Relaxed structures: Ga2B2As3Sb

Biaxial strain was applied to Ga2B2As3Sb in the (10-10) plane. Positive strain is tensile. Indices refer to the conventional cell of the ordered crystal (P3m1). The atoms and the rest of the lattice relaxed, so that the only stress is the imposed one.

Ga2B2As3Sb (P3m1), -2% biaxial strain in the (10-10) plane, relaxed in r2SCAN:
{"group": "Cm", "cell": {"a": 6.579, "b": 3.67, "c": 12.463, "beta": 90.04}, "sites": [["As", "2a", 0.1628, 0.5, 0.0982], ["As", "2a", 0.1651, 0.5, 0.5285], ["As", "2a", 0.3341, 0, 0.314], ["B", "2a", 0.1673, 0.5, 0.2642], ["B", "2a", 0.3318, 0, 0.4803], ["Ga", "2a", 0.1658, 0.5, 0.7193], ["Ga", "2a", 0.3339, 0, 0.0245], ["Sb", "2a", 0.3392, 0, 0.819]]}

Ga2B2As3Sb (P3m1), -2% biaxial strain in the (10-10) plane, relaxed in PBEsol:
{"group": "Cm", "cell": {"a": 6.547, "b": 3.639, "c": 12.468, "beta": 90.07}, "sites": [["As", "2a", 0.1611, 0.5, 0.1003], ["As", "2a", 0.1649, 0.5, 0.5258], ["As", "2a", 0.3348, 0, 0.314], ["B", "2a", 0.1669, 0.5, 0.266], ["B", "2a", 0.3326, 0, 0.48], ["Ga", "2a", 0.166, 0.5, 0.7167], ["Ga", "2a", 0.3328, 0, 0.0251], ["Sb", "2a", 0.3409, 0, 0.82]]}

Ga2B2As3Sb (P3m1), -2% biaxial strain in the (10-10) plane, relaxed in HSE06:
{"group": "Cm", "cell": {"a": 6.556, "b": 3.661, "c": 12.473, "beta": 90.04}, "sites": [["As", "2a", 0.1627, 0.5, 0.0992], ["As", "2a", 0.165, 0.5, 0.5276], ["As", "2a", 0.334, 0, 0.314], ["B", "2a", 0.1667, 0.5, 0.2648], ["B", "2a", 0.3321, 0, 0.48], ["Ga", "2a", 0.1663, 0.5, 0.7188], ["Ga", "2a", 0.3337, 0, 0.0244], ["Sb", "2a", 0.3394, 0, 0.8192]]}

Ga2B2As3Sb (P3m1), -1% biaxial strain in the (10-10) plane, relaxed in r2SCAN:
{"group": "Cm", "cell": {"a": 6.535, "b": 3.708, "c": 12.59, "beta": 90.02}, "sites": [["As", "2a", 0.1644, 0.5, 0.0985], ["As", "2a", 0.166, 0.5, 0.5289], ["As", "2a", 0.334, 0, 0.3143], ["B", "2a", 0.1668, 0.5, 0.2639], ["B", "2a", 0.3331, 0, 0.4799], ["Ga", "2a", 0.1663, 0.5, 0.7194], ["Ga", "2a", 0.3333, 0, 0.0243], ["Sb", "2a", 0.3362, 0, 0.8189]]}

Ga2B2As3Sb (P3m1), -1% biaxial strain in the (10-10) plane, relaxed in PBEsol:
{"group": "Cm", "cell": {"a": 6.498, "b": 3.676, "c": 12.595, "beta": 90.03}, "sites": [["As", "2a", 0.1637, 0.5, 0.1006], ["As", "2a", 0.1658, 0.5, 0.5263], ["As", "2a", 0.3345, 0, 0.3143], ["B", "2a", 0.1667, 0.5, 0.2656], ["B", "2a", 0.3335, 0, 0.4795], ["Ga", "2a", 0.1657, 0.5, 0.7168], ["Ga", "2a", 0.3331, 0, 0.025], ["Sb", "2a", 0.337, 0, 0.82]]}

Ga2B2As3Sb (P3m1), -1% biaxial strain in the (10-10) plane, relaxed in HSE06:
{"group": "Cm", "cell": {"a": 6.524, "b": 3.698, "c": 12.6, "beta": 90.01}, "sites": [["As", "2a", 0.1645, 0.5, 0.0996], ["As", "2a", 0.1657, 0.5, 0.5279], ["As", "2a", 0.334, 0, 0.3142], ["B", "2a", 0.1666, 0.5, 0.2645], ["B", "2a", 0.3331, 0, 0.4795], ["Ga", "2a", 0.1659, 0.5, 0.7189], ["Ga", "2a", 0.3336, 0, 0.0243], ["Sb", "2a", 0.3365, 0, 0.8191]]}

Ga2B2As3Sb (P3m1), +1% biaxial strain in the (10-10) plane, relaxed in r2SCAN:
{"group": "Cm", "cell": {"a": 6.445, "b": 3.783, "c": 12.844, "beta": 90.03}, "sites": [["As", "2a", 0.1671, 0.5, 0.471], ["As", "2a", 0.169, 0.5, 0.9006], ["As", "2a", 0.3327, 0, 0.6854], ["B", "2a", 0.1667, 0.5, 0.7366], ["B", "2a", 0.3332, 0, 0.5212], ["Ga", "2a", 0.1669, 0.5, 0.2808], ["Ga", "2a", 0.3336, 0, 0.9755], ["Sb", "2a", 0.3307, 0, 0.181]]}

Ga2B2As3Sb (P3m1), +1% biaxial strain in the (10-10) plane, relaxed in PBEsol:
{"group": "Cm", "cell": {"a": 6.371, "b": 3.75, "c": 12.85, "beta": 90.01}, "sites": [["As", "2a", 0.1677, 0.5, 0.5262], ["As", "2a", 0.1689, 0.5, 0.1019], ["As", "2a", 0.3323, 0, 0.3146], ["B", "2a", 0.1665, 0.5, 0.2651], ["B", "2a", 0.3335, 0, 0.4781], ["Ga", "2a", 0.1681, 0.5, 0.716], ["Ga", "2a", 0.3329, 0, 0.0254], ["Sb", "2a", 0.3301, 0, 0.8207]]}

Ga2B2As3Sb (P3m1), +1% biaxial strain in the (10-10) plane, relaxed in HSE06:
{"group": "Cm", "cell": {"a": 6.404, "b": 3.773, "c": 12.855, "beta": 90.02}, "sites": [["As", "2a", 0.1679, 0.5, 0.6854], ["As", "2a", 0.3307, 0, 0.8992], ["As", "2a", 0.3325, 0, 0.4723], ["B", "2a", 0.1672, 0.5, 0.5217], ["B", "2a", 0.3332, 0, 0.7357], ["Ga", "2a", 0.1668, 0.5, 0.9752], ["Ga", "2a", 0.3317, 0, 0.2819], ["Sb", "2a", 0.1701, 0.5, 0.1805]]}

Ga2B2As3Sb (P3m1), +2% biaxial strain in the (10-10) plane, relaxed in r2SCAN:
{"group": "Cm", "cell": {"a": 6.412, "b": 3.82, "c": 12.971, "beta": 90.04}, "sites": [["As", "2a", 0.1675, 0.5, 0.3147], ["As", "2a", 0.3293, 0, 0.0998], ["As", "2a", 0.3323, 0, 0.529], ["B", "2a", 0.1661, 0.5, 0.4783], ["B", "2a", 0.3333, 0, 0.2633], ["Ga", "2a", 0.1667, 0.5, 0.0248], ["Ga", "2a", 0.333, 0, 0.7191], ["Sb", "2a", 0.1718, 0.5, 0.819]]}

Ga2B2As3Sb (P3m1), +2% biaxial strain in the (10-10) plane, relaxed in PBEsol:
{"group": "Cm", "cell": {"a": 6.318, "b": 3.787, "c": 12.977, "beta": 90.02}, "sites": [["As", "2a", 0.1687, 0.5, 0.5256], ["As", "2a", 0.1714, 0.5, 0.1027], ["As", "2a", 0.3316, 0, 0.3146], ["B", "2a", 0.1665, 0.5, 0.265], ["B", "2a", 0.3338, 0, 0.4772], ["Ga", "2a", 0.1688, 0.5, 0.7153], ["Ga", "2a", 0.3327, 0, 0.0262], ["Sb", "2a", 0.3265, 0, 0.8213]]}

Ga2B2As3Sb (P3m1), +2% biaxial strain in the (10-10) plane, relaxed in HSE06:
{"group": "Cm", "cell": {"a": 6.374, "b": 3.81, "c": 12.982, "beta": 90.02}, "sites": [["As", "2a", 0.1682, 0.5, 0.3147], ["As", "2a", 0.3286, 0, 0.1012], ["As", "2a", 0.332, 0, 0.5276], ["B", "2a", 0.1667, 0.5, 0.4778], ["B", "2a", 0.3333, 0, 0.2642], ["Ga", "2a", 0.1666, 0.5, 0.0251], ["Ga", "2a", 0.3317, 0, 0.718], ["Sb", "2a", 0.173, 0.5, 0.8195]]}

Ga2B2As3Sb (P3m1), +2% biaxial strain in the (10-10) plane, other dimensions held, relaxed in r2SCAN:
{"group": "Cm", "cell": {"a": 6.487, "b": 3.82, "c": 12.971, "beta": 90.0}, "sites": [["As", "2a", 0.1672, 0.5, 0.6853], ["As", "2a", 0.3308, 0, 0.9006], ["As", "2a", 0.3327, 0, 0.4708], ["B", "2a", 0.1663, 0.5, 0.5216], ["B", "2a", 0.3334, 0, 0.7369], ["Ga", "2a", 0.1666, 0.5, 0.975], ["Ga", "2a", 0.3332, 0, 0.2804], ["Sb", "2a", 0.1698, 0.5, 0.1814]]}

Ga2B2As3Sb (P3m1), +2% biaxial strain in the (10-10) plane, other dimensions held, relaxed in PBEsol:
{"group": "Cm", "cell": {"a": 6.431, "b": 3.787, "c": 12.977, "beta": 90.0}, "sites": [["As", "2a", 0.1677, 0.5, 0.5264], ["As", "2a", 0.1687, 0.5, 0.1018], ["As", "2a", 0.3326, 0, 0.3146], ["B", "2a", 0.1665, 0.5, 0.2646], ["B", "2a", 0.3338, 0, 0.4776], ["Ga", "2a", 0.168, 0.5, 0.7166], ["Ga", "2a", 0.3327, 0, 0.0261], ["Sb", "2a", 0.33, 0, 0.8202]]}

Ga2B2As3Sb (P3m1), +2% biaxial strain in the (10-10) plane, other dimensions held, relaxed in HSE06:
{"group": "Cm", "cell": {"a": 6.47, "b": 3.81, "c": 12.982, "beta": 90.0}, "sites": [["As", "2a", 0.1675, 0.5, 0.528], ["As", "2a", 0.169, 0.5, 0.1006], ["As", "2a", 0.3325, 0, 0.3146], ["B", "2a", 0.1668, 0.5, 0.2638], ["B", "2a", 0.3332, 0, 0.4779], ["Ga", "2a", 0.1679, 0.5, 0.7189], ["Ga", "2a", 0.333, 0, 0.0252], ["Sb", "2a", 0.33, 0, 0.819]]}
